Relaxed structures: Bi2Pd

Sheets with different numbers of (001) layers were taken from layered Bi2Pd, stacked as in the bulk. Each sheet stands free in vacuum, and its atoms and in-plane lattice relaxed.

A sheet of Bi2Pd (I4/mmm), 1 layer, relaxed in PBE+D3(BJ) (GPAW):
3
Lattice="3.2627 0 0 0 3.2627 0 0 0 16.548" pbc="T T F"
Bi 1.631 1.631 6.416
Pd 0 0 8.274
Bi 1.631 1.631 10.132

A sheet of Bi2Pd (I4/mmm), 2 layers, relaxed in PBE+D3(BJ) (GPAW):
6
Lattice="3.3099 0 0 0 3.3099 0 0 0 23.0934" pbc="T T F"
Bi 1.655 1.655 6.474
Pd 0 0 8.298
Bi 1.655 1.655 10.116
Bi 0 0 12.977
Pd 1.655 1.655 14.795
Bi 0 0 16.619

A sheet of Bi2Pd (I4/mmm), 4 layers, relaxed in PBE+D3(BJ) (GPAW):
12
Lattice="3.334 0 0 0 3.334 0 0 0 36.1842" pbc="T T F"
Bi 1.667 1.667 6.619
Pd 0 0 8.414
Bi 1.667 1.667 10.221
Bi 0 0 13.059
Pd 1.667 1.667 14.856
Bi 0 0 16.658
Bi 1.667 1.667 19.526
Pd 0 0 21.328
Bi 1.667 1.667 23.125
Bi 0 0 25.964
Pd 1.667 1.667 27.77
Bi 0 0 29.565
